Tetragonal Ta4Fe5Ge from first principles

Ta4Fe5Ge was modelled from V4Fe5Ga (P4/mmm) by replacing Ga by Ge, then replacing V by Ta.

Method
Structure relaxed by r2SCAN in the program VASP. Also run on that structure: MS-B86bl (VASP). Relaxed separately: PBEsol (VASP) and the machine-learned potential MACE-MPA-0.

Computing times, on virtual CPUs of a shared Intel Xeon server
Method | k-points | One run
r2SCAN (VASP) | 12×12×3 | not given
PBEsol (VASP) | 12×12×3 | not given
MS-B86bl (VASP) | 12×12×3 | not given
TPSS (VASP) | 12×12×3 | not given
MACE-MPA-0 | n/a | under 1 s on 1 CPU
PBEsol+DMFT (w2dynamics) | 12×12×2 | 18 min on 8 CPUs
One run is the wall time to compute the 10-atom cell from scratch, at fixed geometry with those k-points, plus any analysis of its bands, orbitals and charges, which differs between methods. DMFT's k-points and times are for primitive cells, which can have fewer atoms, and one run covers its bands and all the iterations of its loop.

r2SCAN tends to overstate a metal's moments. Optical values are for the mean permittivity over polarisations, from direct transitions, broadened by 0.1 eV or more, and lack excitons, local fields and phonons. They have a k-mesh of their own (16×16×4), which can leave them a few per cent off. Free electrons have Gaussian fillings of 0.2 eV here, and an assumed damping of 0.1 eV. In tests on known metals, the reflectance of orange or red light was typically 5 points off, but up to 30 in coloured ones such as copper and gold. In tests on known crystals, the index and extinction at 193 nm were typically 0.1 off, and at times 0.6. MS-B86bl is a meta-GGA “made simple”, meant for molecules on metals. The density of states is a broadened average over interpolated bands, and can be 20% or more from the value at the Fermi level itself. The spins were started parallel, and another order may lie lower.

Structure
The crystal is tetragonal (P4/mmm). Its primitive cell in extended XYZ format, in Å:
10
Lattice="3.1001 0 0 0 3.1001 0 0 0 14.7436" pbc="T T T"
Ta 0 0 1.514
Ta 0 0 13.229
Ta 0 0 4.547
Ta 0 0 10.197
Fe 1.55 1.55 0
Fe 1.55 1.55 3.054
Fe 1.55 1.55 11.689
Fe 1.55 1.55 6.064
Fe 1.55 1.55 8.679
Ge 0 0 7.372

Stability
At 0 K, MACE-MPA-0 finds no imaginary vibration in a supercell of 40 atoms.

Properties
Formation energy (eV/atom): r2SCAN gives −0.011, PBEsol gives −0.203, MACE-MPA-0 gives −0.142
Spin moment per atom (μB): r2SCAN gives 0.68, PBEsol gives 0.38, MS-B86bl gives 0.43
Volume per atom (Å³): r2SCAN gives 14.17, PBEsol gives 13.44, MACE-MPA-0 gives 13.84
Reflectance at 589 nm (%): r2SCAN gives 53.2, PBEsol gives 57.1
Refractive index at 589 nm: r2SCAN gives 3.79, PBEsol gives 4.14
Extinction coefficient at 193 nm: r2SCAN gives 2.77, PBEsol gives 2.92
Bulk modulus (GPa): MACE-MPA-0 gives 185
Density of states at E_F (states/eV per atom): r2SCAN gives 0.75, PBEsol gives 0.68, MS-B86bl gives 0.63

It has no band gap in r2SCAN, and the states at the Fermi level are mainly Fe d and Ta d. Dynamical mean-field theory (PBEsol+DMFT in w2dynamics; U = 6.6 eV and J = 0.82 eV on Fe d) describes the paramagnet at 600 K. Such results depend on U and J. The paramagnet is a metal whose quasiparticles are damped, so its mass enhancement is rough. It has a mass enhancement of 2.3 and unscreened d moments of up to 1.0 μB.